Relaxed structures: AmOI

In a sheet of AmOI, every I atom was replaced by Cl or Br. Each began in the structure of AmOI, and the atoms and the in-plane lattice relaxed within its symmetry.

A sheet of AmOI, spin-polarized, relaxed in PBEsol (our DFT code):
6
Lattice="3.9554 0 0 0 3.9554 0 0 0 19.027" pbc="T T F"
I 1.978 0 6.497
Am 0 1.978 8.352
O 0 0 9.514
O 1.978 1.978 9.514
Am 1.978 0 10.675
I 0 1.978 12.53

A sheet of AmOI, spin-polarized, relaxed in PBEsol+U (VASP):
6
Lattice="3.9885 0 0 0 3.9885 0 0 0 19.027" pbc="T T F"
I 1.994 0 6.459
Am 0 1.994 8.324
O 0 0 9.514
O 1.994 1.994 9.514
Am 1.994 0 10.703
I 0 1.994 12.568

A sheet of AmOI, spin-polarized, relaxed in r2SCAN (our DFT code):
6
Lattice="4.0152 0 0 0 4.0152 0 0 0 19.027" pbc="T T F"
I 2.008 0 6.427
Am 0 2.008 8.327
O 0 0 9.514
O 2.008 2.008 9.514
Am 2.008 0 10.7
I 0 2.008 12.6

A sheet of AmOI, spin-polarized, relaxed in HSE06 (our DFT code):
6
Lattice="4.0143 0 0 0 4.0143 0 0 0 19.027" pbc="T T F"
I 2.007 0 6.425
Am 0 2.007 8.328
O 0 0 9.514
O 2.007 2.007 9.514
Am 2.007 0 10.699
I 0 2.007 12.602

A sheet of AmOCl, spin-polarized, relaxed in PBEsol (our DFT code):
6
Lattice="3.7997 0 0 0 3.7997 0 0 0 18.6288" pbc="T T F"
Cl 1.9 0 6.647
Am 0 1.9 8.064
O 0 0 9.314
O 1.9 1.9 9.314
Am 1.9 0 10.565
Cl 0 1.9 11.982

A sheet of AmOCl, spin-polarized, relaxed in PBEsol+U (VASP):
6
Lattice="3.8459 0 0 0 3.8459 0 0 0 18.6288" pbc="T T F"
Cl 1.923 0 6.629
Am 0 1.923 8.057
O 0 0 9.314
O 1.923 1.923 9.314
Am 1.923 0 10.572
Cl 0 1.923 12

A sheet of AmOCl, spin-polarized, relaxed in r2SCAN (our DFT code):
6
Lattice="3.8634 0 0 0 3.8634 0 0 0 18.6288" pbc="T T F"
Cl 1.932 0 6.605
Am 0 1.932 8.055
O 0 0 9.314
O 1.932 1.932 9.314
Am 1.932 0 10.573
Cl 0 1.932 12.024

A sheet of AmOCl, spin-polarized, relaxed in HSE06 (our DFT code):
6
Lattice="3.8753 0 0 0 3.8753 0 0 0 18.6288" pbc="T T F"
Cl 1.938 0 6.605
Am 0 1.938 8.068
O 0 0 9.314
O 1.938 1.938 9.314
Am 1.938 0 10.56
Cl 0 1.938 12.024

A sheet of AmOBr, spin-polarized, relaxed in HSE06 (our DFT code):
6
Lattice="3.9283 0 0 0 3.9283 0 0 0 18.8635" pbc="T T F"
Br 1.964 0 6.558
Am 0 1.964 8.209
O 0 0 9.432
O 1.964 1.964 9.432
Am 1.964 0 10.654
Br 0 1.964 12.305
